Relaxed structures: In2Ge2O7

In In2Ge2O7, one Ge atom in 6 was replaced by Mn or Te. All runs used one cell of 33 atoms, in which the atoms and the lattice relaxed.

Mn substituting for Ge in In2Ge2O7 (C2/m), 1 in 6, spin-polarized, relaxed in HSE06:
33
Lattice="5.5431 0 4.9255 4.3175 -4.4316 -4.8788 4.3175 4.4316 -4.8788" pbc="T T T"
Mn 10 0 -7.782
O 8.323 0 -7.248
Ge 6.64 0 -6.875
O 10.646 0 -6.067
O 6.297 -1.426 -5.914
O 6.297 1.426 -5.914
In 7.602 -2.714 -4.893
In 7.602 2.714 -4.893
O 5.645 -3.013 -3.976
O 5.645 3.013 -3.976
O 8.964 -1.467 -3.801
O 8.964 1.467 -3.801
O 4.593 0 -3.508
O 11.277 0 -3.444
Ge 8.732 0 -2.856
O 7.045 0 -2.528
Ge 5.425 0 -1.961
O 2.881 0 -1.33
O 9.469 0 -1.27
O 8.523 -2.95 -0.981
O 5.213 -1.439 -0.975
O 5.213 1.439 -0.975
O 8.523 2.95 -0.981
In 9.862 -1.673 0.036
In 9.862 1.673 0.036
In 6.576 -2.735 0.092
In 6.576 2.735 0.092
O 7.923 -1.462 1.091
O 7.923 1.462 1.091
O 3.344 0 1.489
Ge 7.638 0 2.023
O 5.91 0 2.215
Ge 4.348 0 2.982

Mn substituting for Ge in In2Ge2O7 (C2/m), 1 in 6, spin-polarized, relaxed in PBEsol:
33
Lattice="5.5431 0 4.9555 4.2904 -4.4404 -4.8778 4.2904 4.4404 -4.8778" pbc="T T T"
Mn 9.953 0 -7.747
O 8.254 0 -7.287
Ge 6.575 0 -6.866
O 10.559 0 -6.039
O 6.243 -1.445 -5.91
O 6.243 1.445 -5.91
In 7.573 -2.717 -4.864
In 4.297 -1.691 -4.88
In 4.297 1.691 -4.88
In 7.573 2.717 -4.864
O 5.631 -3.005 -3.934
O 5.631 3.005 -3.934
O 8.948 -1.503 -3.763
O 8.948 1.503 -3.763
O 4.472 0 -3.468
O 11.165 0 -3.394
Ge 8.719 0 -2.843
O 6.976 0 -2.717
Ge 5.418 0 -1.961
O 2.868 0 -1.279
O 9.364 0 -1.203
O 8.496 -2.954 -0.97
O 5.218 -1.454 -0.975
O 5.218 1.454 -0.975
O 8.496 2.954 -0.97
In 6.568 -2.734 0.114
In 6.568 2.734 0.114
O 7.93 -1.51 1.146
O 7.93 1.51 1.146
O 3.343 0 1.507
Ge 7.702 0 2.051
O 5.937 0 2.176
Ge 4.39 0 2.982

Mn substituting for Ge in In2Ge2O7 (C2/m), 1 in 6, spin-polarized, relaxed in r2SCAN:
33
Lattice="5.5707 0 4.9302 4.3262 -4.4217 -4.869 4.3262 4.4217 -4.869" pbc="T T T"
Mn 10.026 0 -7.746
O 8.33 0 -7.249
Ge 6.649 0 -6.866
O 10.643 0 -6.029
O 6.302 -1.431 -5.91
O 6.302 1.431 -5.91
In 7.625 -2.702 -4.871
In 7.625 2.702 -4.871
O 5.668 -2.991 -3.946
O 5.668 2.991 -3.946
O 9.001 -1.478 -3.77
O 9.001 1.478 -3.77
O 4.585 0 -3.491
O 11.3 0 -3.423
Ge 8.762 0 -2.838
O 7.057 0 -2.581
Ge 5.454 0 -1.963
O 2.872 0 -1.302
O 9.472 0 -1.239
O 8.552 -2.943 -0.98
O 5.236 -1.44 -0.977
O 5.236 1.44 -0.977
O 8.552 2.943 -0.98
In 6.604 -2.72 0.105
In 9.9 -1.678 0.054
In 9.9 1.678 0.054
In 6.604 2.72 0.105
O 7.967 -1.473 1.117
O 7.967 1.473 1.117
O 3.365 0 1.494
Ge 7.688 0 2.039
O 5.946 0 2.183
Ge 4.394 0 2.969

Mn substituting for Ge in In2Ge2O7 (C2/m), 1 in 6, spin-polarized, relaxed in r2SCAN+rVV10:
33
Lattice="5.5702 0 4.9299 4.3077 -4.3983 -4.8484 4.3077 4.3983 -4.8484" pbc="T T T"
Mn 9.997 0 -7.693
O 8.304 0 -7.183
Ge 6.619 0 -6.838
O 10.614 0 -5.983
O 6.265 -1.43 -5.886
O 6.265 1.43 -5.886
In 7.602 -2.679 -4.84
In 7.602 2.679 -4.84
O 5.649 -2.969 -3.91
O 5.649 2.969 -3.91
O 8.986 -1.484 -3.734
O 8.986 1.484 -3.734
O 4.536 0 -3.465
O 11.266 0 -3.39
Ge 8.741 0 -2.815
O 7.019 0 -2.653
Ge 5.444 0 -1.961
O 2.855 0 -1.274
O 9.412 0 -1.203
O 8.535 -2.921 -0.972
O 5.232 -1.437 -0.974
O 5.232 1.437 -0.974
O 8.535 2.921 -0.972
In 6.596 -2.698 0.12
In 9.88 -1.676 0.076
In 9.88 1.676 0.076
In 6.596 2.698 0.12
O 7.963 -1.483 1.148
O 7.963 1.483 1.148
O 3.364 0 1.494
Ge 7.697 0 2.057
O 5.948 0 2.166
Ge 4.401 0 2.959

Te substituting for Ge in In2Ge2O7 (C2/m), 1 in 6, relaxed in HSE06:
33
Lattice="5.4784 0 4.6855 4.4875 -4.4849 -4.8934 4.4875 4.4849 -4.8934" pbc="T T T"
Te 9.594 0 -7.995
Ge 6.561 0 -6.758
O 8.322 0 -6.48
O 10.828 0 -6.522
O 6.341 -1.591 -6.012
O 6.341 1.591 -6.012
In 7.827 -2.757 -5.012
In 7.827 2.757 -5.012
O 9.183 -1.46 -3.999
O 9.183 1.46 -3.999
O 5.934 -2.85 -3.799
O 11.66 0 -3.802
O 5.934 2.85 -3.799
O 4.846 0 -3.655
Ge 8.841 0 -3.101
O 7.279 0 -2.388
Ge 5.565 0 -2.055
O 9.831 0 -1.636
O 3.14 0 -1.461
O 8.606 -3.031 -1.215
O 8.606 3.031 -1.215
O 5.31 -1.477 -1.134
O 5.31 1.477 -1.134
In 6.651 -2.808 -0.2
In 9.953 -1.709 -0.242
In 9.953 1.709 -0.242
In 6.651 2.808 -0.2
O 7.967 -1.439 0.771
O 7.967 1.439 0.771
O 3.737 0 1.119
Ge 7.687 0 1.738
O 6.121 0 2.468
Ge 4.404 0 2.724

Te substituting for Ge in In2Ge2O7 (C2/m), 1 in 6, relaxed in PBEsol:
33
Lattice="5.4551 0 4.7369 4.3876 -4.5505 -4.8522 4.3876 4.5505 -4.8522" pbc="T T T"
Te 9.687 0 -7.98
Ge 6.46 0 -6.767
O 8.255 0 -6.633
O 10.738 0 -6.341
O 6.259 -1.6 -5.999
O 6.259 1.6 -5.999
In 7.657 -2.775 -4.925
In 4.409 -1.711 -4.854
In 4.409 1.711 -4.854
In 7.657 2.775 -4.925
O 9.025 -1.47 -3.913
O 9.025 1.47 -3.913
O 11.477 0 -3.747
O 5.87 -2.643 -3.599
O 5.87 2.643 -3.599
O 4.705 0 -3.538
Ge 8.743 0 -2.994
O 7.235 0 -2.135
Ge 5.501 0 -1.972
O 9.767 0 -1.533
O 2.795 0 -1.326
O 8.554 -3.066 -1.132
O 8.554 3.066 -1.132
O 5.187 -1.465 -1.026
O 5.187 1.465 -1.026
In 6.576 -2.813 -0.118
In 6.576 2.813 -0.118
O 7.918 -1.478 0.856
O 7.918 1.478 0.856
O 3.36 0 1.22
Ge 7.578 0 1.783
O 5.842 0 1.929
Ge 4.294 0 2.756

Te substituting for Ge in In2Ge2O7 (C2/m), 1 in 6, relaxed in r2SCAN:
33
Lattice="5.4924 0 4.6931 4.4828 -4.4787 -4.8826 4.4828 4.4787 -4.8826" pbc="T T T"
Te 9.577 0 -7.961
Ge 6.537 0 -6.744
O 10.826 0 -6.493
O 8.304 0 -6.428
O 6.326 -1.612 -6.026
O 6.326 1.612 -6.026
In 7.823 -2.745 -5.003
In 7.823 2.745 -5.003
O 9.185 -1.464 -3.965
O 9.185 1.464 -3.965
O 5.939 -2.841 -3.78
O 11.687 0 -3.791
O 5.939 2.841 -3.78
O 4.882 0 -3.666
Ge 8.836 0 -3.073
O 7.293 0 -2.313
Ge 5.56 0 -2.048
O 9.853 0 -1.621
O 3.158 0 -1.467
O 8.6 -3.016 -1.216
O 8.6 3.016 -1.216
O 5.304 -1.487 -1.137
O 5.304 1.487 -1.137
In 6.654 -2.8 -0.188
In 9.96 -1.716 -0.228
In 9.96 1.716 -0.228
In 6.654 2.8 -0.188
O 7.979 -1.439 0.79
O 7.979 1.439 0.79
O 3.763 0 1.109
Ge 7.689 0 1.758
O 6.138 0 2.527
Ge 4.408 0 2.722

Te substituting for Ge in In2Ge2O7 (C2/m), 1 in 6, relaxed in r2SCAN+rVV10:
33
Lattice="5.4742 0 4.6868 4.4549 -4.462 -4.8607 4.4549 4.462 -4.8607" pbc="T T T"
Te 9.51 0 -7.915
Ge 6.48 0 -6.714
O 10.772 0 -6.462
O 8.249 0 -6.369
O 6.282 -1.628 -6.022
O 6.282 1.628 -6.022
In 7.777 -2.728 -4.982
In 7.777 2.728 -4.982
O 9.135 -1.464 -3.927
O 9.135 1.464 -3.927
O 5.908 -2.831 -3.754
O 11.643 0 -3.772
O 5.908 2.831 -3.754
O 4.887 0 -3.671
Ge 8.782 0 -3.04
O 7.259 0 -2.241
Ge 5.512 0 -2.033
O 9.822 0 -1.604
O 3.172 0 -1.473
O 8.548 -2.994 -1.212
O 8.548 2.994 -1.212
O 5.269 -1.499 -1.139
O 5.269 1.499 -1.139
In 6.62 -2.789 -0.178
In 9.912 -1.719 -0.215
In 9.912 1.719 -0.215
In 6.62 2.789 -0.178
O 7.943 -1.436 0.803
O 7.943 1.436 0.803
O 3.771 0 1.092
Ge 7.652 0 1.77
O 6.123 0 2.581
Ge 4.384 0 2.716
